Relaxed structures from a DFT study of In on Ta's site in Ta3N5 (Cmcm)

They can include metastable forms and reference structures, such as a clean host or a free molecule. Learned potentials proposed many of the starting structures, and made any amorphous part.

A periodic cell (InN50Ta29, charge +1, net moment 1 μB), relaxed in HSE06:
80
Lattice="0 -10.2616 0 0 0 10.2984 -9.6807 -5.1308 0" pbc="T T T"
Ta -7.715 -11.679 0.633
Ta -3.877 -11.632 0.641
Ta -5.795 -6.504 0.644
Ta -1.956 -6.544 0.64
N -0.001 -7.134 0.748
Ta -9.675 -6.534 0.671
N -5.805 -12.256 0.781
N -7.741 -7.113 0.767
N -3.875 -7.125 0.777
N -1.942 -1.983 0.77
N -7.735 -9.823 1.232
N -3.876 -9.793 1.244
N 0 -9.799 1.152
N -5.81 -4.663 1.241
N -1.964 -4.69 1.235
N -0.001 -2.563 2.447
Ta -7.665 -8.329 2.539
Ta -0.012 -8.229 2.527
Ta -2.035 -3.194 2.542
N -7.747 -12.704 2.568
Ta -3.874 -8.272 2.589
N -5.789 -7.602 2.554
N -1.94 -7.567 2.566
Ta -5.833 -3.143 2.591
N -3.897 -2.469 2.562
N -0.006 -10.015 3.696
N -7.705 -9.797 3.956
N -3.871 -9.786 3.955
N -5.813 -4.657 3.954
N -1.951 -4.663 3.955
N -7.706 -7.173 4.327
N -0.002 -7.145 4.322
N -1.975 -2.036 4.335
Ta 0.001 -1.727 4.302
N -5.797 -12.234 4.37
N -3.885 -7.099 4.365
Ta -3.877 -11.642 4.546
Ta -7.739 -11.658 4.565
Ta -5.802 -6.51 4.556
Ta -1.942 -6.524 4.563
N -9.67 -15.335 5.004
Ta -7.72 -8.882 5.77
Ta -3.88 -8.89 5.778
Ta -5.794 -3.758 5.78
Ta -1.956 -3.749 5.769
N -5.819 -8.275 5.939
N -3.852 -3.147 5.938
N -7.599 -13.295 5.985
N -2.075 -8.166 5.989
N -9.675 -8.122 5.959
In -9.678 -13.69 6.097
N -3.844 -10.75 6.378
N -7.798 -10.705 6.391
N -5.833 -5.62 6.38
N -1.9 -5.573 6.39
N -5.748 -12.945 7.793
Ta -3.853 -12.255 7.75
Ta -7.645 -12.211 7.774
N -7.73 -7.862 7.784
N -3.923 -7.811 7.802
Ta -5.809 -7.128 7.755
Ta -2.014 -7.077 7.776
N -1.942 -2.722 7.779
N -9.679 -12.706 7.943
Ta -9.673 -7.306 7.96
N -9.676 -5.618 8.911
N -7.596 -10.732 9.114
N -3.865 -10.748 9.104
N -5.808 -5.618 9.102
N -2.063 -5.6 9.118
N -7.728 -13.421 9.55
Ta -0.005 -8.874 9.643
N -9.678 -8.34 9.59
N -5.796 -8.285 9.587
N -1.947 -8.297 9.551
N -3.881 -3.154 9.585
Ta -7.66 -8.905 9.71
Ta -3.871 -8.899 9.701
Ta -5.813 -3.772 9.699
Ta -2.024 -3.771 9.715

A periodic cell (InN50Ta29), relaxed in HSE06:
80
Lattice="0 -10.2616 0 0 0 10.2984 -9.6807 -5.1308 0" pbc="T T T"
Ta -7.729 -11.601 0.642
Ta -3.883 -11.632 0.613
Ta -9.643 -6.497 0.635
Ta -5.781 -6.479 0.577
Ta -1.962 -6.488 0.716
N -5.814 -12.217 0.788
N -7.718 -7.103 0.771
N -3.887 -7.092 0.776
N -0.003 -7.075 0.834
N -1.925 -1.954 0.766
N -7.736 -9.755 1.237
N -3.866 -9.769 1.192
N -5.806 -4.646 1.216
N -1.924 -4.615 1.242
N -9.597 -14.91 1.316
N -1.98 -7.509 2.536
N -7.753 -12.74 2.599
Ta -3.945 -8.276 2.593
Ta -7.765 -8.232 2.601
Ta -0.046 -8.232 2.575
N -5.815 -7.558 2.598
Ta -5.83 -3.135 2.577
Ta -1.954 -3.092 2.587
N -3.877 -2.43 2.562
N -0.011 -2.396 2.582
N -7.749 -9.77 3.939
N -4.099 -9.833 3.858
N -5.788 -4.666 3.945
N -1.925 -4.651 3.897
N -0.878 -9.697 4.062
N -5.822 -12.269 4.386
N -3.839 -7.151 4.418
N -0.004 -7.108 4.366
N -7.772 -7.045 4.378
Ta -1.905 -6.465 4.411
N -1.981 -2.092 4.438
Ta -3.934 -11.638 4.517
Ta -5.811 -6.526 4.547
Ta -7.758 -11.647 4.557
Ta -0.079 -1.397 4.611
N -1.801 -9.137 4.961
Ta -3.601 -8.909 5.668
Ta -7.691 -8.878 5.753
Ta -5.803 -3.775 5.771
Ta -1.95 -3.782 5.789
N -5.772 -8.312 5.894
N -3.865 -3.204 5.946
N -0.006 -3.135 5.877
N -7.636 -13.327 5.976
In -9.638 -13.947 6.098
N -3.82 -10.777 6.339
N -1.909 -5.738 6.298
N -7.722 -10.708 6.383
N -9.583 -5.721 6.382
N -5.807 -5.636 6.379
N -3.712 -7.861 7.584
Ta -5.74 -7.203 7.646
Ta -3.836 -12.251 7.7
N -7.711 -7.826 7.721
Ta -9.639 -7.138 7.696
N -1.91 -2.742 7.731
N -5.762 -12.918 7.776
Ta -7.655 -12.21 7.757
N -0.022 -7.632 7.889
Ta -1.904 -6.936 7.909
N -7.693 -10.707 9.118
N -3.829 -10.733 9.071
N -5.758 -5.603 9.065
N -1.982 -5.536 9.143
N -0.021 -0.435 9.117
N -5.752 -8.269 9.482
N -7.732 -13.398 9.551
N -9.644 -8.25 9.573
N -1.926 -8.244 9.627
N -3.856 -3.123 9.567
Ta -9.669 -13.99 9.737
Ta -3.833 -8.898 9.685
Ta -7.71 -8.845 9.694
Ta -5.793 -3.756 9.672
Ta -1.924 -3.649 9.74

A periodic cell (InN50Ta29, charge -2), relaxed in HSE06:
80
Lattice="0 -10.2616 0 0 0 10.2984 -9.6807 -5.1308 0" pbc="T T T"
Ta -7.746 -11.638 0.622
Ta -3.867 -11.634 0.62
Ta -9.678 -6.498 0.593
Ta -5.808 -6.504 0.622
Ta -1.927 -6.508 0.623
N -0.002 -7.096 0.744
N -5.806 -12.237 0.764
N -7.748 -7.1 0.764
N -3.878 -7.106 0.762
N -1.938 -1.97 0.764
N -7.749 -9.789 1.226
N -3.895 -9.781 1.222
N -0.004 -9.781 1.173
N -1.942 -4.658 1.226
N -5.797 -4.65 1.221
N -0.006 -2.49 2.549
N -7.739 -12.705 2.562
Ta -7.765 -8.259 2.575
Ta -0.017 -8.274 2.589
Ta -3.894 -8.244 2.571
N -5.818 -7.561 2.559
N -1.951 -7.578 2.56
Ta -5.818 -3.113 2.576
Ta -1.946 -3.127 2.576
N -3.873 -2.428 2.562
N 0 -9.846 3.783
N -7.707 -9.779 3.93
N -3.877 -9.777 3.93
N -5.801 -4.645 3.931
N -1.972 -4.649 3.928
N -0.003 -7.012 4.302
N -5.795 -12.232 4.361
N -7.742 -7.109 4.364
N -3.89 -7.099 4.357
N -1.942 -1.983 4.369
Ta -7.756 -11.649 4.537
Ta -3.862 -11.632 4.539
Ta -9.679 -6.474 4.488
Ta -5.816 -6.498 4.542
Ta -1.928 -6.518 4.54
Ta -1.929 -3.771 5.75
Ta -7.742 -8.903 5.751
Ta -3.87 -8.876 5.754
Ta -5.804 -3.744 5.76
In -9.679 -14.054 5.856
N -7.661 -13.339 5.928
N -9.675 -8.404 5.919
N -5.803 -8.255 5.914
N -2.015 -8.208 5.933
N -3.865 -3.126 5.914
N -7.696 -10.733 6.375
N -3.851 -10.733 6.369
N -9.673 -5.808 6.357
N -5.823 -5.602 6.37
N -1.977 -5.603 6.374
N -5.775 -12.952 7.748
Ta -7.717 -12.259 7.733
Ta -3.849 -12.27 7.721
N -7.727 -7.863 7.737
Ta -9.668 -7.186 7.689
Ta -5.803 -7.14 7.723
Ta -1.933 -7.129 7.737
N -1.938 -2.726 7.735
N -9.675 -12.832 7.839
N -3.894 -7.824 7.756
N -7.705 -10.734 9.091
N -3.865 -10.736 9.078
N -9.675 -5.622 9.058
N -5.802 -5.606 9.078
N -1.966 -5.603 9.091
N -7.724 -13.422 9.543
N -1.948 -8.293 9.544
N -3.862 -3.141 9.55
N -9.678 -8.313 9.575
N -5.814 -8.272 9.551
Ta -7.754 -8.885 9.685
Ta -3.883 -8.884 9.679
Ta -0.001 -8.887 9.652
Ta -5.802 -3.755 9.682
Ta -1.933 -3.756 9.686

A periodic cell (InN50Ta29, charge -1, net moment 1 μB), relaxed in HSE06:
80
Lattice="0 -10.2616 0 0 0 10.2984 -9.6807 -5.1308 0" pbc="T T T"
Ta -7.723 -11.632 0.612
Ta -3.859 -11.628 0.618
Ta -9.676 -6.498 0.606
Ta -5.813 -6.5 0.618
Ta -1.948 -6.502 0.614
N 0 -7.094 0.742
N -5.796 -12.234 0.759
N -7.75 -7.101 0.767
N -3.885 -7.104 0.759
N -1.932 -1.971 0.767
N -7.744 -9.785 1.216
N -3.889 -9.779 1.222
N -0.003 -9.781 1.233
N -1.942 -4.653 1.216
N -5.8 -4.647 1.22
Ta -0.011 -8.208 2.548
N -0.002 -2.491 2.549
N -7.73 -12.678 2.554
Ta -7.753 -8.27 2.566
Ta -3.893 -8.247 2.566
N -5.814 -7.571 2.558
N -1.954 -7.547 2.553
Ta -5.812 -3.116 2.57
Ta -1.949 -3.137 2.566
N -3.871 -2.438 2.562
N -9.678 -15.008 3.703
N -7.736 -9.799 3.933
N -3.87 -9.781 3.93
N -1.938 -4.667 3.931
N -5.805 -4.649 3.93
N -0.002 -7.12 4.334
N -5.793 -12.233 4.364
N -7.738 -7.133 4.362
N -3.89 -7.1 4.36
N -1.941 -2.002 4.365
Ta -7.735 -11.666 4.54
Ta -3.857 -11.637 4.536
Ta -9.677 -6.57 4.523
Ta -5.818 -6.502 4.541
Ta -1.946 -6.533 4.54
Ta -1.938 -3.78 5.749
Ta -7.734 -8.911 5.752
Ta -3.871 -8.886 5.755
Ta -5.803 -3.753 5.759
N -7.654 -13.349 5.939
In 0.001 -8.873 5.898
N -9.676 -8.361 5.904
N -5.805 -8.264 5.917
N -2.023 -8.215 5.941
N -3.864 -3.135 5.917
N -9.673 -5.755 6.295
N -7.707 -10.739 6.372
N -3.851 -10.742 6.365
N -5.824 -5.61 6.366
N -1.973 -5.607 6.372
Ta -7.699 -12.264 7.732
Ta -3.845 -12.268 7.72
N -7.744 -7.844 7.73
Ta -9.671 -7.141 7.699
Ta -5.812 -7.138 7.724
Ta -1.958 -7.132 7.737
N -1.925 -2.705 7.729
N -5.772 -12.946 7.754
N -3.901 -7.819 7.763
N -9.678 -12.858 7.855
N -7.709 -10.731 9.08
N -3.861 -10.736 9.08
N -9.675 -5.596 9.068
N -5.808 -5.605 9.079
N -1.964 -5.599 9.082
N -7.721 -13.414 9.55
N -9.678 -8.274 9.548
N -5.822 -8.273 9.549
N -3.855 -3.143 9.546
N -1.954 -8.285 9.551
Ta -7.75 -8.883 9.675
Ta -3.89 -8.885 9.678
Ta -0.003 -8.859 9.655
Ta -5.796 -3.755 9.681
Ta -1.936 -3.751 9.677

A periodic cell (InN50Ta29, charge +2, net moment 2 μB), relaxed in HSE06:
80
Lattice="0 -10.2616 0 0 0 10.2984 -9.6807 -5.1308 0" pbc="T T T"
Ta -7.701 -11.582 0.621
Ta -3.865 -11.62 0.621
Ta -5.783 -6.468 0.599
Ta -9.633 -6.486 0.665
Ta -1.986 -6.473 0.712
N -9.673 -12.178 0.822
N -5.798 -12.215 0.776
N -7.712 -7.093 0.781
N -3.89 -7.083 0.784
N -1.912 -1.945 0.775
N -3.845 -9.759 1.198
N -7.711 -9.749 1.233
N -5.8 -4.63 1.213
N -1.939 -4.604 1.241
N -9.605 -14.883 1.303
Ta -0.005 -8.169 2.481
N -1.973 -7.5 2.525
N -7.732 -12.718 2.591
Ta -3.931 -8.273 2.591
Ta -7.742 -8.239 2.589
N -5.798 -7.552 2.595
N -9.673 -7.531 2.583
Ta -5.807 -3.12 2.568
Ta -1.942 -3.084 2.577
N -3.866 -2.412 2.563
N -7.738 -9.783 3.948
N -4.126 -9.837 3.879
N -5.763 -4.667 3.931
N -1.915 -4.65 3.899
N -0.943 -9.757 4.035
N -5.808 -12.286 4.392
N -3.813 -7.197 4.45
N -0.001 -7.152 4.367
N -7.74 -7.065 4.388
Ta -1.89 -6.451 4.392
N -1.978 -2.112 4.443
Ta -7.757 -11.669 4.543
Ta -3.917 -11.659 4.518
Ta -5.795 -6.495 4.523
Ta -0.023 -1.542 4.669
N -1.726 -9.23 4.872
Ta -3.987 -8.92 5.716
Ta -7.748 -8.932 5.761
Ta -5.793 -3.771 5.777
Ta -1.984 -3.798 5.803
N -5.816 -8.373 5.917
N -0.014 -3.158 5.885
N -7.62 -13.324 5.98
N -3.866 -3.193 5.96
In -9.592 -13.951 6.085
N -3.814 -10.764 6.344
N -1.932 -5.758 6.279
N -7.774 -10.729 6.388
N -9.564 -5.72 6.35
N -5.81 -5.651 6.354
N -3.738 -7.847 7.573
Ta -3.824 -12.247 7.734
N -7.711 -7.803 7.724
Ta -9.635 -7.096 7.747
Ta -5.764 -7.141 7.722
N -1.897 -2.725 7.728
N -5.755 -12.908 7.778
Ta -7.652 -12.222 7.769
N -0.048 -7.655 7.859
Ta -1.923 -6.925 7.91
N -7.679 -10.698 9.108
N -3.821 -10.723 9.076
N -5.759 -5.592 9.066
N -1.966 -5.521 9.14
N -0.013 -0.427 9.114
N -7.735 -13.391 9.542
N -5.752 -8.252 9.5
N -9.638 -8.231 9.585
N -1.934 -8.228 9.625
N -3.847 -3.114 9.568
Ta -9.678 -13.98 9.705
Ta -3.83 -8.89 9.691
Ta -7.707 -8.835 9.69
Ta -5.787 -3.734 9.678
Ta -1.912 -3.642 9.744

A periodic cell (InN50Ta29, charge +4), relaxed in DD-RSH-CAM:
80
Lattice="0 -10.2616 0 0 0 10.2984 -9.6807 -5.1308 0" pbc="T T T"
Ta -7.733 -11.62 0.602
Ta -3.878 -11.629 0.599
Ta -9.61 -6.492 0.615
Ta -5.744 -6.479 0.606
N -5.814 -12.24 0.744
N -7.686 -7.105 0.749
Ta -1.932 -6.514 0.675
N -1.902 -1.973 0.721
N -9.665 -12.266 0.764
N -3.839 -7.116 0.778
N -9.658 -14.918 1.182
N -7.671 -9.773 1.206
N -3.838 -9.784 1.211
N -5.832 -4.647 1.201
N -1.995 -4.638 1.221
Ta -7.614 -8.257 2.541
N -9.653 -7.546 2.499
N -1.913 -7.544 2.547
Ta -5.832 -3.115 2.546
Ta -2.012 -3.094 2.511
N -3.875 -2.426 2.529
Ta -9.665 -13.406 2.556
N -7.756 -12.704 2.574
Ta -3.816 -8.29 2.611
N -5.728 -7.591 2.583
N -7.718 -9.733 3.932
N -5.697 -4.645 3.905
N -1.892 -4.558 3.89
N -0.042 -9.859 3.966
N -3.774 -9.789 3.959
Ta -9.646 -6.617 4.204
N -5.79 -12.229 4.317
N -7.688 -7.056 4.321
N -0.021 -7.043 4.333
Ta -1.899 -6.34 4.381
N -1.945 -2.008 4.374
Ta -7.716 -11.593 4.512
Ta -3.887 -11.643 4.501
N -3.774 -7.183 4.48
Ta -5.755 -6.464 4.503
In -9.492 -13.85 5.705
Ta -7.819 -8.84 5.742
Ta -5.747 -3.759 5.74
Ta -4.109 -8.898 5.803
Ta -1.917 -3.667 5.796
N -7.549 -13.276 5.915
N -5.882 -8.321 5.899
N -9.67 -7.972 5.91
N -3.828 -3.148 5.919
N -1.877 -5.658 6.262
N -5.812 -5.623 6.331
N -4.117 -10.791 6.356
N -7.865 -10.673 6.351
N -2 -9.888 6.538
N -1.189 -10.576 6.79
N -3.752 -7.793 7.532
Ta -3.912 -12.287 7.741
Ta -7.704 -12.214 7.702
N -7.694 -7.769 7.748
N -0.06 -7.76 7.659
Ta -5.768 -7.081 7.742
N -1.936 -2.74 7.743
N -5.79 -12.946 7.756
Ta -1.893 -6.916 7.83
Ta -9.634 -7.237 7.933
N -9.602 -5.608 9.013
N -7.671 -10.719 9.071
N -3.79 -10.742 9.067
N -5.748 -5.598 9.072
N -1.882 -5.558 9.119
N -7.766 -13.377 9.483
N -9.632 -8.317 9.537
N -5.711 -8.275 9.487
N -1.917 -8.242 9.54
N -3.883 -3.156 9.557
Ta -9.673 -13.973 9.673
Ta -7.619 -8.886 9.675
Ta -3.803 -8.905 9.716
Ta -5.832 -3.731 9.675
Ta -1.983 -3.692 9.727

A periodic cell (InN50Ta29, charge +3, net moment 1 μB), relaxed in DD-RSH-CAM:
80
Lattice="0 -10.2616 0 0 0 10.2984 -9.6807 -5.1308 0" pbc="T T T"
Ta -7.737 -11.611 0.601
Ta -3.879 -11.627 0.599
Ta -9.616 -6.481 0.589
Ta -5.749 -6.481 0.602
N -7.696 -7.095 0.748
Ta -1.933 -6.51 0.68
N -1.905 -1.969 0.727
N -9.666 -12.245 0.759
N -5.815 -12.236 0.752
N -3.847 -7.115 0.779
N -9.664 -14.906 1.169
N -7.693 -9.76 1.199
N -3.855 -9.781 1.211
N -5.825 -4.648 1.203
N -1.986 -4.638 1.226
Ta -7.628 -8.257 2.547
N -1.915 -7.553 2.548
N -9.652 -7.522 2.512
Ta -2.008 -3.087 2.513
N -3.879 -2.431 2.533
Ta -9.66 -13.417 2.559
N -7.755 -12.703 2.57
Ta -3.825 -8.296 2.619
N -5.739 -7.597 2.584
Ta -5.835 -3.118 2.551
N -9.675 -14.986 3.92
N -7.722 -9.738 3.929
N -5.716 -4.657 3.91
N -1.9 -4.57 3.882
N -3.763 -9.789 3.969
Ta -9.651 -6.603 4.231
N -5.799 -12.239 4.322
N -7.689 -7.069 4.343
N -0.019 -7.04 4.336
Ta -1.901 -6.349 4.385
N -1.948 -2.018 4.373
Ta -7.723 -11.598 4.518
Ta -3.888 -11.642 4.513
N -3.779 -7.18 4.475
Ta -5.746 -6.481 4.507
In -9.552 -13.873 5.72
Ta -7.81 -8.839 5.75
Ta -5.766 -3.757 5.743
Ta -4.059 -8.917 5.84
Ta -1.923 -3.695 5.793
N -7.583 -13.297 5.924
N -5.856 -8.346 5.914
N -3.833 -3.153 5.908
N -0.001 -2.89 5.906
N -4.146 -10.804 6.348
N -1.888 -5.677 6.266
N -5.818 -5.626 6.332
N -7.83 -10.678 6.351
N -1.818 -9.796 6.528
N -1.062 -10.641 6.742
N -3.759 -7.797 7.564
Ta -3.905 -12.279 7.723
Ta -7.705 -12.21 7.707
N -7.718 -7.756 7.733
N -0.037 -7.713 7.702
Ta -5.78 -7.092 7.734
N -1.954 -2.816 7.748
N -5.783 -12.953 7.751
Ta -1.889 -6.929 7.843
Ta -0.008 -2.048 7.867
N -9.598 -5.581 9.016
N -7.681 -10.705 9.073
N -3.8 -10.742 9.067
N -5.751 -5.599 9.069
N -1.893 -5.562 9.122
N -7.749 -13.371 9.493
N -9.649 -8.275 9.511
N -5.731 -8.274 9.486
N -1.922 -8.245 9.551
N -3.882 -3.144 9.565
Ta -9.667 -13.956 9.664
Ta -7.653 -8.864 9.661
Ta -3.813 -8.902 9.704
Ta -5.821 -3.733 9.676
Ta -1.976 -3.686 9.719

A periodic cell (InN50Ta29, charge +2), relaxed in DD-RSH-CAM:
80
Lattice="0 -10.2616 0 0 0 10.2984 -9.6807 -5.1308 0" pbc="T T T"
Ta -7.732 -11.6 0.598
Ta -3.88 -11.632 0.593
Ta -9.618 -6.479 0.572
Ta -5.75 -6.485 0.588
N -7.7 -7.094 0.737
Ta -1.927 -6.509 0.688
N -1.905 -1.97 0.738
N -9.661 -12.23 0.764
N -5.812 -12.231 0.756
N -3.849 -7.115 0.782
N -9.649 -14.905 1.176
N -7.706 -9.751 1.192
N -3.856 -9.785 1.205
N -5.821 -4.654 1.204
N -1.959 -4.638 1.236
Ta -7.634 -8.265 2.548
N -1.911 -7.566 2.546
N -9.647 -7.52 2.512
Ta -2.002 -3.088 2.523
N -3.877 -2.442 2.536
Ta -9.65 -13.421 2.567
N -7.749 -12.711 2.559
Ta -3.819 -8.302 2.619
N -5.741 -7.612 2.584
Ta -5.837 -3.126 2.55
N -9.672 -14.984 3.926
N -7.723 -9.736 3.93
N -5.73 -4.669 3.912
N -1.906 -4.587 3.89
N -3.694 -9.798 3.981
Ta -9.639 -6.599 4.233
N -5.807 -12.247 4.318
N -0.001 -7.029 4.321
N -7.683 -7.078 4.358
Ta -1.891 -6.371 4.396
N -1.94 -2.02 4.37
Ta -3.895 -11.655 4.517
Ta -7.729 -11.594 4.526
N -3.779 -7.175 4.454
Ta -5.73 -6.498 4.521
In -9.617 -13.883 5.747
Ta -5.79 -3.761 5.739
Ta -7.75 -8.819 5.77
Ta -1.918 -3.692 5.782
N -7.614 -13.322 5.928
Ta -3.924 -8.954 5.867
N -5.798 -8.351 5.94
N -9.679 -8.007 5.902
N -3.836 -3.162 5.897
N -4.201 -10.834 6.337
N -7.797 -10.676 6.349
N -1.873 -5.671 6.27
N -5.804 -5.625 6.339
N -1.903 -9.712 6.483
N -1.164 -10.594 6.746
N -3.741 -7.789 7.605
N -5.783 -12.968 7.748
Ta -3.907 -12.286 7.702
Ta -7.702 -12.214 7.708
N -7.734 -7.749 7.725
N -0.02 -7.698 7.735
Ta -5.781 -7.116 7.711
Ta -1.877 -6.928 7.848
N -1.963 -2.864 7.755
Ta -0.082 -1.997 7.811
N -9.64 -5.558 9.016
N -7.694 -10.699 9.069
N -3.796 -10.74 9.063
N -5.753 -5.603 9.065
N -1.905 -5.563 9.13
N -7.738 -13.368 9.502
N -5.741 -8.279 9.479
N -9.663 -8.24 9.488
Ta -7.683 -8.845 9.637
N -1.915 -8.243 9.563
N -3.88 -3.144 9.566
Ta -9.661 -13.947 9.67
Ta -3.812 -8.893 9.691
Ta -5.814 -3.743 9.672
Ta -1.971 -3.685 9.721

A periodic cell (InN50Ta29, charge +1, net moment 1 μB), relaxed in DD-RSH-CAM:
80
Lattice="0 -10.2616 0 0 0 10.2984 -9.6807 -5.1308 0" pbc="T T T"
Ta -7.714 -11.679 0.635
Ta -3.877 -11.632 0.643
Ta -5.795 -6.505 0.646
Ta -1.956 -6.544 0.641
N -0.001 -7.135 0.748
Ta -9.674 -6.534 0.676
N -5.804 -12.257 0.782
N -7.74 -7.114 0.769
N -3.875 -7.126 0.778
N -1.943 -1.984 0.771
N -7.734 -9.825 1.232
N -3.876 -9.794 1.244
N 0 -9.798 1.151
N -5.81 -4.663 1.241
N -1.965 -4.691 1.235
N -0.001 -2.563 2.447
Ta -7.664 -8.332 2.54
Ta -0.012 -8.229 2.525
Ta -2.037 -3.197 2.542
N -7.747 -12.705 2.568
Ta -3.874 -8.275 2.589
N -5.789 -7.605 2.553
N -1.94 -7.568 2.566
Ta -5.833 -3.146 2.591
N -3.897 -2.472 2.561
N -0.006 -10.019 3.689
N -7.703 -9.798 3.957
N -3.872 -9.787 3.955
N -5.812 -4.659 3.954
N -1.951 -4.665 3.956
N -7.705 -7.175 4.327
N -0.002 -7.145 4.32
Ta -9.68 -6.859 4.302
N -1.976 -2.038 4.335
N -5.796 -12.235 4.368
N -3.886 -7.101 4.363
Ta -3.877 -11.643 4.546
Ta -7.737 -11.658 4.564
Ta -5.802 -6.511 4.556
Ta -1.943 -6.524 4.563
N -9.67 -15.335 4.994
Ta -7.72 -8.882 5.771
Ta -3.881 -8.89 5.779
Ta -5.793 -3.758 5.78
Ta -1.956 -3.748 5.769
N -5.819 -8.273 5.941
N -3.852 -3.146 5.941
N -7.596 -13.293 5.986
N -2.078 -8.163 5.99
N -9.674 -8.121 5.961
In -9.678 -13.691 6.093
N -7.797 -10.705 6.39
N -3.845 -10.749 6.378
N -5.833 -5.619 6.38
N -1.903 -5.572 6.39
N -5.748 -12.942 7.794
Ta -3.853 -12.252 7.751
Ta -7.644 -12.209 7.774
N -7.73 -7.861 7.785
N -3.923 -7.808 7.804
Ta -5.809 -7.126 7.755
Ta -2.014 -7.075 7.777
N -1.943 -2.72 7.78
N -9.679 -12.703 7.943
Ta -9.673 -7.304 7.963
N -9.676 -5.616 8.911
N -7.597 -10.731 9.115
N -3.864 -10.747 9.105
N -5.809 -5.617 9.103
N -2.062 -5.599 9.118
N -7.728 -13.42 9.549
N -1.947 -8.296 9.55
Ta -0.006 -8.875 9.641
N -9.678 -8.339 9.591
N -5.795 -8.284 9.587
N -3.882 -3.153 9.584
Ta -7.659 -8.904 9.709
Ta -3.871 -8.898 9.7
Ta -5.814 -3.772 9.697
Ta -2.026 -3.771 9.714

A periodic cell (InN50Ta29), relaxed in DD-RSH-CAM:
80
Lattice="0 -10.2616 0 0 0 10.2984 -9.6807 -5.1308 0" pbc="T T T"
Ta -7.728 -11.6 0.643
Ta -3.882 -11.632 0.615
Ta -9.643 -6.497 0.638
Ta -5.78 -6.479 0.578
Ta -1.963 -6.488 0.716
N -5.813 -12.217 0.79
N -7.718 -7.104 0.773
N -3.887 -7.092 0.777
N -0.003 -7.075 0.834
N -1.925 -1.957 0.767
N -7.736 -9.757 1.237
N -3.867 -9.77 1.191
N -5.806 -4.646 1.216
N -1.925 -4.616 1.241
N -9.6 -14.911 1.316
N -1.979 -7.508 2.536
N -7.752 -12.741 2.599
Ta -3.946 -8.278 2.593
Ta -7.765 -8.234 2.601
Ta -0.046 -8.23 2.571
N -5.815 -7.56 2.599
Ta -5.83 -3.137 2.577
Ta -1.954 -3.096 2.586
N -3.876 -2.432 2.563
N -0.011 -2.398 2.583
N -7.748 -9.772 3.941
N -4.099 -9.834 3.858
N -5.788 -4.667 3.946
N -1.925 -4.651 3.897
N -0.883 -9.699 4.061
N -5.821 -12.269 4.385
N -3.84 -7.152 4.418
N -0.003 -7.108 4.363
N -7.771 -7.047 4.377
Ta -1.905 -6.464 4.411
N -1.981 -2.093 4.436
Ta -3.934 -11.638 4.516
Ta -5.811 -6.527 4.547
Ta -7.757 -11.648 4.556
Ta -0.079 -1.402 4.614
N -1.806 -9.141 4.956
Ta -3.601 -8.908 5.671
Ta -7.69 -8.879 5.755
Ta -5.802 -3.775 5.771
Ta -1.952 -3.781 5.79
N -5.772 -8.311 5.896
N -3.865 -3.201 5.947
N -0.007 -3.136 5.879
N -7.632 -13.324 5.978
In -9.638 -13.944 6.092
N -3.818 -10.776 6.338
N -1.909 -5.736 6.297
N -7.721 -10.708 6.383
N -9.581 -5.722 6.381
N -5.807 -5.635 6.379
N -3.714 -7.859 7.585
Ta -5.741 -7.201 7.647
Ta -3.837 -12.248 7.701
N -7.712 -7.825 7.721
Ta -9.639 -7.135 7.697
N -1.91 -2.741 7.732
N -5.761 -12.916 7.777
Ta -7.654 -12.208 7.757
N -0.021 -7.63 7.889
Ta -1.904 -6.936 7.906
N -7.691 -10.706 9.118
N -3.829 -10.732 9.072
N -5.759 -5.601 9.066
N -1.981 -5.536 9.143
N -0.02 -0.434 9.119
N -5.752 -8.267 9.482
N -7.732 -13.397 9.55
N -9.645 -8.249 9.573
N -1.927 -8.244 9.625
N -3.856 -3.122 9.567
Ta -9.67 -13.989 9.734
Ta -3.834 -8.898 9.684
Ta -7.711 -8.844 9.693
Ta -5.794 -3.755 9.671
Ta -1.924 -3.65 9.738

A periodic cell (InN50Ta29, charge -2), relaxed in DD-RSH-CAM:
80
Lattice="0 -10.2616 0 0 0 10.2984 -9.6807 -5.1308 0" pbc="T T T"
Ta -7.744 -11.639 0.623
Ta -3.865 -11.635 0.622
Ta -9.677 -6.493 0.594
Ta -5.807 -6.505 0.624
Ta -1.926 -6.509 0.625
N 0 -7.097 0.742
N -5.804 -12.239 0.766
N -7.749 -7.103 0.766
N -3.877 -7.108 0.764
N -1.935 -1.972 0.767
N -7.748 -9.791 1.227
N -3.893 -9.783 1.221
N -0.003 -9.776 1.169
N -5.797 -4.652 1.221
N -1.94 -4.66 1.226
N -7.736 -12.708 2.563
Ta -7.762 -8.264 2.577
Ta -0.014 -8.273 2.587
Ta -3.894 -8.249 2.571
N -5.816 -7.565 2.558
N -1.949 -7.581 2.562
Ta -5.814 -3.117 2.576
Ta -1.944 -3.132 2.578
N -0.003 -2.49 2.552
N -3.869 -2.43 2.561
N -9.68 -14.972 3.781
N -7.707 -9.784 3.933
N -3.875 -9.778 3.932
N -1.97 -4.653 3.932
N -5.8 -4.647 3.933
N -0.002 -7.015 4.304
N -5.791 -12.234 4.358
N -7.744 -7.11 4.362
N -3.893 -7.101 4.354
N -1.938 -1.984 4.367
Ta -7.752 -11.654 4.539
Ta -3.859 -11.633 4.537
Ta -9.678 -6.468 4.491
Ta -5.818 -6.5 4.541
Ta -1.93 -6.521 4.542
Ta -7.742 -8.901 5.753
Ta -3.869 -8.875 5.756
Ta -1.931 -3.768 5.751
Ta -5.807 -3.743 5.762
N -7.662 -13.339 5.929
In 0.001 -8.919 5.854
N -9.676 -8.403 5.92
N -5.803 -8.254 5.916
N -2.017 -8.207 5.934
N -3.867 -3.125 5.916
N -7.7 -10.73 6.373
N -3.852 -10.734 6.368
N -9.674 -5.8 6.354
N -5.825 -5.602 6.369
N -1.975 -5.599 6.373
Ta -7.716 -12.258 7.729
Ta -3.85 -12.268 7.723
N -7.732 -7.862 7.74
Ta -9.671 -7.176 7.683
Ta -5.808 -7.139 7.726
Ta -1.939 -7.127 7.733
N -1.938 -2.724 7.737
N -5.775 -12.949 7.751
N -9.677 -12.83 7.832
N -3.899 -7.821 7.759
N -7.707 -10.736 9.089
N -3.865 -10.736 9.08
N -9.676 -5.619 9.058
N -5.805 -5.606 9.08
N -1.966 -5.605 9.091
N -7.725 -13.42 9.539
N -1.95 -8.29 9.54
Ta -0.003 -8.885 9.646
N -9.679 -8.31 9.572
N -5.815 -8.272 9.553
N -3.863 -3.14 9.551
Ta -7.754 -8.887 9.685
Ta -3.886 -8.885 9.678
Ta -5.802 -3.756 9.682
Ta -1.936 -3.757 9.685
